Relaxed structures: LaAg2Zn2

Films of LaAg2Zn2 with (100) faces were cut to different thicknesses. Each has the bulk's composition, and bare surfaces. Indices refer to the conventional cell of the ordered crystal (I4/mmm). The in-plane lattice was held at the bulk's, and all atoms relaxed.

LaAg2Zn2 (I4/mmm), relaxed in PBEsol:
{"group": "I4/mmm", "cell": {"a": 4.263, "c": 11.047}, "sites": [["Ag", "4d", 0, 0.5, 0.25], ["La", "2a", 0, 0, 0], ["Zn", "4e", 0, 0, 0.3876]]}

LaAg2Zn2 (I4/mmm), relaxed in r2SCAN+SOC:
{"group": "I4/mmm", "cell": {"a": 4.33, "c": 11.089}, "sites": [["Ag", "4d", 0, 0.5, 0.25], ["La", "2a", 0, 0, 0], ["Zn", "4e", 0, 0, 0.3868]]}

The (100) surface of LaAg2Zn2 (I4/mmm), 4.3 Å film, relaxed in r2SCAN:
10
Lattice="11.0944 0 0 0 4.3311 0 0 0 15.1284" pbc="T T F"
Zn 1.282 2.166 6.204
Zn 9.812 2.166 6.204
Ag 2.813 0 6.605
Ag 8.281 0 6.605
La 5.547 2.166 7.011
La 0 0 8.117
Ag 2.734 2.166 8.524
Ag 8.361 2.166 8.524
Zn 4.265 0 8.925
Zn 6.829 0 8.925

The (100) surface of LaAg2Zn2 (I4/mmm), 4.3 Å film, relaxed in PBEsol:
10
Lattice="11.0499 0 0 0 4.2623 0 0 0 15.1284" pbc="T T F"
Zn 1.278 2.131 6.191
Zn 9.772 2.131 6.191
Ag 2.815 0 6.623
Ag 8.235 0 6.623
La 5.525 2.131 7.034
La 0 0 8.094
Ag 2.71 2.131 8.505
Ag 8.34 2.131 8.505
Zn 4.247 0 8.937
Zn 6.802 0 8.937

The (100) surface of LaAg2Zn2 (I4/mmm), 4.3 Å film, relaxed in r2SCAN+SOC:
10
Lattice="11.0886 0 0 0 4.3304 0 0 0 15.1284" pbc="T T F"
Zn 1.282 2.165 6.203
Zn 9.806 2.165 6.203
Ag 2.812 0 6.606
Ag 8.276 0 6.606
La 5.544 2.165 7.011
La 0 0 8.117
Ag 2.732 2.165 8.523
Ag 8.356 2.165 8.523
Zn 4.262 0 8.925
Zn 6.827 0 8.925

The (100) surface of LaAg2Zn2 (I4/mmm), 6.4 Å film, relaxed in r2SCAN:
15
Lattice="11.0944 0 0 0 4.3311 0 0 0 17.2568" pbc="T T F"
Zn 1.243 2.166 6.5
Zn 9.852 2.166 6.5
Ag 2.739 0 6.604
Ag 8.355 0 6.604
La 5.547 2.166 6.637
La 0 0 8.628
Zn 4.339 0 8.628
Zn 6.755 0 8.628
Ag 2.849 2.166 8.628
Ag 8.246 2.166 8.628
La 5.547 2.166 10.62
Ag 2.739 0 10.653
Ag 8.355 0 10.653
Zn 1.243 2.166 10.757
Zn 9.852 2.166 10.757

The (100) surface of LaAg2Zn2 (I4/mmm), 6.4 Å film, relaxed in PBEsol:
15
Lattice="11.0499 0 0 0 4.2623 0 0 0 17.2568" pbc="T T F"
Zn 1.233 2.131 6.514
Zn 9.817 2.131 6.514
Ag 2.732 0 6.626
Ag 8.318 0 6.626
La 5.525 2.131 6.665
La 0 0 8.628
Zn 4.325 0 8.628
Zn 6.725 0 8.628
Ag 2.834 2.131 8.628
Ag 8.216 2.131 8.628
Ag 2.732 0 10.63
Ag 8.318 0 10.63
La 5.525 2.131 10.591
Zn 1.233 2.131 10.743
Zn 9.817 2.131 10.743

The (100) surface of LaAg2Zn2 (I4/mmm), 6.4 Å film, relaxed in r2SCAN+SOC:
15
Lattice="11.0886 0 0 0 4.3304 0 0 0 17.2568" pbc="T T F"
Zn 1.243 2.165 6.5
Zn 9.846 2.165 6.5
Ag 2.738 0 6.606
Ag 8.351 0 6.606
La 5.544 2.165 6.636
La 0 0 8.628
Zn 4.337 0 8.628
Zn 6.752 0 8.628
Ag 2.848 2.165 8.628
Ag 8.241 2.165 8.628
La 5.544 2.165 10.62
Ag 2.738 0 10.651
Ag 8.351 0 10.651
Zn 1.243 2.165 10.757
Zn 9.846 2.165 10.757

The (100) surface of LaAg2Zn2 (I4/mmm), 8.5 Å film, relaxed in r2SCAN:
20
Lattice="11.0944 0 0 0 4.3311 0 0 0 19.3852" pbc="T T F"
Zn 1.271 2.166 6.418
Zn 9.823 2.166 6.418
Ag 2.796 0 6.609
Ag 8.298 0 6.609
La 5.547 2.166 6.666
La 0 0 8.486
Ag 2.832 2.166 8.628
Ag 8.262 2.166 8.628
Zn 4.337 0 8.711
Zn 6.758 0 8.711
Zn 1.211 2.166 10.675
Zn 9.884 2.166 10.675
Ag 2.715 0 10.757
Ag 8.379 0 10.757
La 5.547 2.166 10.899
La 0 0 12.719
Ag 2.751 2.166 12.776
Ag 8.343 2.166 12.776
Zn 4.276 0 12.968
Zn 6.818 0 12.968

The (100) surface of LaAg2Zn2 (I4/mmm), 8.5 Å film, relaxed in PBEsol:
20
Lattice="11.0499 0 0 0 4.2623 0 0 0 19.3852" pbc="T T F"
Zn 1.262 2.131 6.44
Zn 9.788 2.131 6.44
Ag 2.791 0 6.652
Ag 8.259 0 6.652
La 5.525 2.131 6.722
La 0 0 8.482
Ag 2.826 2.131 8.631
Ag 8.224 2.131 8.631
Zn 4.324 0 8.743
Zn 6.726 0 8.743
Zn 1.201 2.131 10.642
Zn 9.848 2.131 10.642
Ag 2.699 0 10.754
Ag 8.351 0 10.754
La 5.525 2.131 10.903
La 0 0 12.663
Ag 2.734 2.131 12.733
Ag 8.316 2.131 12.733
Zn 4.263 0 12.945
Zn 6.787 0 12.945

The (100) surface of LaAg2Zn2 (I4/mmm), 8.5 Å film, relaxed in r2SCAN+SOC:
20
Lattice="11.0886 0 0 0 4.3304 0 0 0 19.3852" pbc="T T F"
Zn 1.271 2.165 6.418
Zn 9.817 2.165 6.418
Ag 2.795 0 6.611
Ag 8.294 0 6.611
La 5.544 2.165 6.667
La 0 0 8.486
Ag 2.831 2.165 8.628
Ag 8.258 2.165 8.628
Zn 4.334 0 8.711
Zn 6.755 0 8.711
Zn 1.21 2.165 10.674
Zn 9.878 2.165 10.674
Ag 2.713 0 10.757
Ag 8.375 0 10.757
La 5.544 2.165 10.899
La 0 0 12.719
Ag 2.75 2.165 12.774
Ag 8.339 2.165 12.774
Zn 4.273 0 12.967
Zn 6.815 0 12.967
